Relaxed structures: HfCo5

One point defect at a time was put into HfCo5: Co vacancy (16-fold site); Hf vacancy; Co-on-Hf antisite. The perfect cell has 24 atoms. Its lattice was held, and the atoms relaxed.

A neutral Co vacancy (16-fold site) in HfCo5 (F-43m), 24-atom cell, spin-polarized, relaxed in r2SCAN:
{"group": "P-43m", "cell": {"a": 6.69}, "sites": [["Co", "3c", 0, 0.5, 0.5], ["Co", "4e", 0.3758, 0.3758, 0.3758], ["Co", "12i", 0.1272, 0.1272, 0.3783], ["Hf", "4e", 0.2472, 0.2472, 0.7528]]}

A neutral Co vacancy (16-fold site) in HfCo5 (F-43m), 24-atom cell, spin-polarized, relaxed in PBEsol:
{"group": "P-43m", "cell": {"a": 6.603}, "sites": [["Co", "3c", 0, 0.5, 0.5], ["Co", "4e", 0.3751, 0.3751, 0.3751], ["Co", "12i", 0.1292, 0.1292, 0.3806], ["Hf", "4e", 0.2444, 0.2444, 0.7556]]}

A neutral Hf vacancy in HfCo5 (F-43m), 24-atom cell, spin-polarized, relaxed in r2SCAN:
{"group": "P-43m", "cell": {"a": 6.69}, "sites": [["Co", "4e", 0.2321, 0.2321, 0.2321], ["Co", "4e", 0.3757, 0.3757, 0.6243], ["Co", "12i", 0.1225, 0.1225, 0.6299], ["Hf", "3c", 0, 0.5, 0.5]]}

A neutral Hf vacancy in HfCo5 (F-43m), 24-atom cell, spin-polarized, relaxed in PBEsol:
{"group": "P-43m", "cell": {"a": 6.603}, "sites": [["Co", "4e", 0.2446, 0.2446, 0.2446], ["Co", "4e", 0.3759, 0.3759, 0.6241], ["Co", "12i", 0.122, 0.122, 0.6309], ["Hf", "3c", 0, 0.5, 0.5]]}

A neutral Co-on-Hf antisite in HfCo5 (F-43m), 24-atom cell, spin-polarized, relaxed in r2SCAN:
{"group": "P-43m", "cell": {"a": 6.69}, "sites": [["Co", "1a", 0, 0, 0], ["Co", "4e", 0.2439, 0.2439, 0.2439], ["Co", "4e", 0.3746, 0.3746, 0.6254], ["Co", "12i", 0.1211, 0.1211, 0.6321], ["Hf", "3c", 0, 0.5, 0.5]]}

A neutral Co-on-Hf antisite in HfCo5 (F-43m), 24-atom cell, spin-polarized, relaxed in PBEsol:
{"group": "P-43m", "cell": {"a": 6.603}, "sites": [["Co", "1a", 0, 0, 0], ["Co", "4e", 0.2384, 0.2384, 0.2384], ["Co", "4e", 0.3759, 0.3759, 0.6241], ["Co", "12i", 0.1212, 0.1212, 0.6312], ["Hf", "3c", 0, 0.5, 0.5]]}
